Crystal record: Zn4S3Te (I-42m)

This crystal was built from Zn4Se3Te (I-42m; itself made from ZnSe by substitution) by replacing Se by S.

How was it computed?
Structure relaxed by PBEsol in the program GPAW. Also run on that structure: PBEsol+D3(BJ)+U (VASP; U = 7.5 eV on Zn d). Relaxed separately: the hybrid HSE06 (VASP) and the machine-learned potential SevenNet-l3i5.

Computing times, on virtual CPUs of a shared AMD EPYC server
Method | k-points | One run
PBEsol (GPAW) | 6×6×6 | 6.3 min on 2 CPUs
PBEsol+D3(BJ)+U (VASP) | 6×6×6 | not given
r2SCAN-L (VASP) | 6×6×6 | not given
DD-r2SCANH (VASP) | 4×4×4 | not given
HSE06 (VASP) | 3×3×3 | not given
SevenNet-l3i5 | n/a | under 1 s on 1 CPU
One run is the wall time to compute the 8-atom cell from scratch, at fixed geometry with those k-points, plus any analysis of its bands, orbitals and charges, which differs between methods. One run of DD-r2SCANH (VASP) leaves out the run for its permittivity. Semilocal runs correct the energies, forces and stresses of HSE06 (VASP) for a coarse k-mesh, and a single run's time leaves them out.

Spin-orbit coupling is left out of the properties listed below, though the crystal holds Te. The formation energy's elemental references include the S8 molecule. The HSE06 k-mesh is coarse, which can put its gap about 0.05 eV off.

Where are the atoms?
data_Zn4S3Te
_symmetry_space_group_name_H-M 'I-42m'
_symmetry_Int_Tables_number 121
_cell_length_a 5.535
_cell_length_b 5.535
_cell_length_c 11.025
_cell_angle_alpha 90
_cell_angle_beta 90
_cell_angle_gamma 90
loop_
_atom_site_label
_atom_site_fract_x
_atom_site_fract_y
_atom_site_fract_z
Zn1 0.2693 0.2693 0.1328
S1 0 0 0.5
S2 0 0.5 0.25
Te1 0 0 0

Zn has 3 S at 2.32 to 2.35 and 1 Te at 2.57 Å.

What is known of its stability?
At 0 K, PBEsol finds no imaginary vibration at the zone centre.

What does the calculation predict?
Property | PBEsol | HSE06 | PBEsol+D3(BJ)+U | SevenNet-l3i5
Band gap (eV) | 1.57 | 2.65 | 1.93 | n/a
Formation energy (eV/atom) | −0.686 | −0.820 | n/a | −0.688
Volume per atom (Å³) | 21.11 | 21.97 | n/a | 22.40
Bulk modulus (GPa) | 70 | n/a | n/a | 62
Harmonic-mean electron mass (m_e) | 0.149 | n/a | 0.177 | n/a
Harmonic-mean hole mass (m_e) | 0.31 | n/a | 0.36 | n/a
Shear modulus (GPa) | 31 | n/a | n/a | 24

In PBEsol the gap is direct; the valence edge is mainly S p and Te p; the conduction edge is mainly Zn s and S s.